Relaxed structures: PtFe

One point defect at a time was put into PtFe: Pt vacancy; H interstitial. The perfect cell has 32 atoms. Its lattice was held, and the atoms relaxed.

A neutral Pt vacancy in PtFe (P4/mmm), 32-atom cell, spin-polarized, not the ground state, relaxed in PBEsol (VASP):
{"group": "I4/mmm", "cell": {"a": 7.638, "c": 14.603}, "sites": [["Fe", "16n", 0, 0.2461, 0.1223], ["Fe", "16n", 0, 0.25, 0.3753], ["Pt", "2b", 0, 0, 0.5], ["Pt", "4c", 0, 0.5, 0], ["Pt", "4d", 0, 0.5, 0.25], ["Pt", "4e", 0, 0, 0.2484], ["Pt", "8f", 0.25, 0.25, 0.25], ["Pt", "8h", 0.2449, 0.2449, 0]]}

A neutral H interstitial in PtFe (P4/mmm), 32-atom cell, spin-polarized, not the ground state, relaxed in PBEsol (VASP):
{"group": "I4/mmm", "cell": {"a": 7.638, "c": 14.603}, "sites": [["Fe", "8i", 0, 0.2502, 0], ["Fe", "8j", 0, 0.2559, 0.5], ["Fe", "16n", 0, 0.2503, 0.2498], ["H", "2b", 0, 0, 0.5], ["Pt", "4e", 0, 0, 0.1246], ["Pt", "4e", 0, 0, 0.3719], ["Pt", "8g", 0, 0.5, 0.1256], ["Pt", "16m", 0.2495, 0.2495, 0.1253]]}
